Relaxed structures: YNbO4

In YNbO4 at 5 GPa, every Y atom was replaced by Al, Sc, La or Lu. Each began in the structure of YNbO4, and the atoms and the lattice relaxed at 5 GPa within its symmetry.

YNbO4 (I41/a), at 5 GPa, relaxed in PBEsol (GPAW):
{"group": "I4_1/a", "origin": 2, "cell": {"a": 5.108, "c": 10.693}, "sites": [["Nb", "4b", 0, 0.25, 0.625], ["O", "16f", 0.1842, 0.4974, 0.7175], ["Y", "4a", 0, 0.25, 0.125]]}

AlNbO4 (I41/a), at 5 GPa, relaxed in r2SCAN (VASP):
{"group": "I4_1/a", "origin": 2, "cell": {"a": 4.732, "c": 10.116}, "sites": [["Al", "4a", 0, 0.25, 0.125], ["Nb", "4b", 0, 0.25, 0.625], ["O", "16f", 0.1884, 0.0249, 0.7955]]}

AlNbO4 (I41/a), at 5 GPa, relaxed in PBEsol (GPAW):
{"group": "I4_1/a", "origin": 2, "cell": {"a": 4.735, "c": 10.041}, "sites": [["Al", "4a", 0, 0.25, 0.125], ["Nb", "4b", 0, 0.25, 0.625], ["O", "16f", 0.1908, 0.0259, 0.794]]}

ScNbO4 (I41/a), at 5 GPa, relaxed in r2SCAN (VASP):
{"group": "I4_1/a", "origin": 2, "cell": {"a": 4.967, "c": 10.363}, "sites": [["Nb", "4b", 0, 0.25, 0.625], ["O", "16f", 0.2024, 0.0041, 0.2815], ["Sc", "4a", 0, 0.25, 0.125]]}

ScNbO4 (I41/a), at 5 GPa, relaxed in PBEsol (GPAW):
{"group": "I4_1/a", "origin": 2, "cell": {"a": 4.93, "c": 10.251}, "sites": [["Nb", "4b", 0, 0.25, 0.625], ["O", "16f", 0.2035, 0.0036, 0.2804], ["Sc", "4a", 0, 0.25, 0.125]]}

LaNbO4 (I41/a), at 5 GPa, relaxed in r2SCAN (VASP):
{"group": "I4_1/a", "origin": 2, "cell": {"a": 5.348, "c": 11.382}, "sites": [["La", "4a", 0, 0.25, 0.125], ["Nb", "4b", 0, 0.25, 0.625], ["O", "16f", 0.168, 0.4904, 0.7134]]}

LaNbO4 (I41/a), at 5 GPa, relaxed in PBEsol (GPAW):
{"group": "I4_1/a", "origin": 2, "cell": {"a": 5.309, "c": 11.278}, "sites": [["La", "4a", 0, 0.25, 0.125], ["Nb", "4b", 0, 0.25, 0.625], ["O", "16f", 0.1693, 0.4895, 0.7139]]}

LuNbO4 (I41/a), at 5 GPa, relaxed in r2SCAN (VASP):
{"group": "I4_1/a", "origin": 2, "cell": {"a": 5.099, "c": 10.676}, "sites": [["Lu", "4a", 0, 0.25, 0.125], ["Nb", "4b", 0, 0.25, 0.625], ["O", "16f", 0.1865, 0.0004, 0.2826]]}

LuNbO4 (I41/a), at 5 GPa, relaxed in PBEsol (GPAW):
{"group": "I4_1/a", "origin": 2, "cell": {"a": 5.064, "c": 10.588}, "sites": [["Lu", "4a", 0, 0.25, 0.125], ["Nb", "4b", 0, 0.25, 0.625], ["O", "16f", 0.1875, 0.4995, 0.718]]}
